Relaxed structures: Nb6PtAu

Biaxial strain was applied to Nb6PtAu in the (001) plane. Positive strain is tensile. The atoms and the rest of the lattice relaxed, so that the only stress is the imposed one.

Nb6PtAu (Pm-3), -0.8% biaxial strain in the (001) plane, relaxed in r2SCAN (VASP):
{"group": "Pmmm", "cell": {"a": 5.15, "b": 5.15, "c": 5.215}, "sites": [["Au", "1a", 0, 0, 0], ["Nb", "2j", 0.2538, 0, 0.5], ["Nb", "2o", 0.5, 0.2546, 0], ["Nb", "2r", 0, 0.5, 0.2543], ["Pt", "1h", 0.5, 0.5, 0.5]]}

Nb6PtAu (Pm-3), -0.8% biaxial strain in the (001) plane, relaxed in PBE (VASP):
{"group": "Pmmm", "cell": {"a": 5.165, "b": 5.165, "c": 5.231}, "sites": [["Au", "1a", 0, 0, 0], ["Nb", "2j", 0.2537, 0, 0.5], ["Nb", "2o", 0.5, 0.2545, 0], ["Nb", "2r", 0, 0.5, 0.2542], ["Pt", "1h", 0.5, 0.5, 0.5]]}

Nb6PtAu (Pm-3), -1.6% biaxial strain in the (001) plane, relaxed in r2SCAN (VASP):
{"group": "Pmmm", "cell": {"a": 5.108, "b": 5.108, "c": 5.24}, "sites": [["Au", "1a", 0, 0, 0], ["Nb", "2j", 0.2533, 0, 0.5], ["Nb", "2o", 0.5, 0.2549, 0], ["Nb", "2r", 0, 0.5, 0.2544], ["Pt", "1h", 0.5, 0.5, 0.5]]}

Nb6PtAu (Pm-3), -1.6% biaxial strain in the (001) plane, relaxed in PBE (VASP):
{"group": "Pmmm", "cell": {"a": 5.124, "b": 5.124, "c": 5.256}, "sites": [["Au", "1a", 0, 0, 0], ["Nb", "2j", 0.2531, 0, 0.5], ["Nb", "2o", 0.5, 0.2548, 0], ["Nb", "2r", 0, 0.5, 0.2542], ["Pt", "1h", 0.5, 0.5, 0.5]]}

Nb6PtAu (Pm-3), -2.4% biaxial strain in the (001) plane, relaxed in r2SCAN (VASP):
{"group": "Pmmm", "cell": {"a": 5.066, "b": 5.066, "c": 5.267}, "sites": [["Au", "1a", 0, 0, 0], ["Nb", "2j", 0.2528, 0, 0.5], ["Nb", "2o", 0.5, 0.2553, 0], ["Nb", "2r", 0, 0.5, 0.2544], ["Pt", "1h", 0.5, 0.5, 0.5]]}

Nb6PtAu (Pm-3), -2.4% biaxial strain in the (001) plane, relaxed in PBE (VASP):
{"group": "Pmmm", "cell": {"a": 5.082, "b": 5.082, "c": 5.283}, "sites": [["Au", "1a", 0, 0, 0], ["Nb", "2j", 0.2525, 0, 0.5], ["Nb", "2o", 0.5, 0.2552, 0], ["Nb", "2r", 0, 0.5, 0.2542], ["Pt", "1h", 0.5, 0.5, 0.5]]}

Nb6PtAu (Pm-3), -2.4% biaxial strain in the (001) plane, other dimensions held, relaxed in r2SCAN (VASP):
{"group": "Pmmm", "cell": {"a": 5.066, "b": 5.066, "c": 5.191}, "sites": [["Au", "1a", 0, 0, 0], ["Nb", "2j", 0.2532, 0, 0.5], ["Nb", "2o", 0.5, 0.2548, 0], ["Nb", "2r", 0, 0.5, 0.2542], ["Pt", "1h", 0.5, 0.5, 0.5]]}

Nb6PtAu (Pm-3), -2.4% biaxial strain in the (001) plane, other dimensions held, relaxed in PBE (VASP):
{"group": "Pmmm", "cell": {"a": 5.082, "b": 5.082, "c": 5.207}, "sites": [["Au", "1a", 0, 0, 0], ["Nb", "2j", 0.253, 0, 0.5], ["Nb", "2o", 0.5, 0.2547, 0], ["Nb", "2r", 0, 0.5, 0.254], ["Pt", "1h", 0.5, 0.5, 0.5]]}
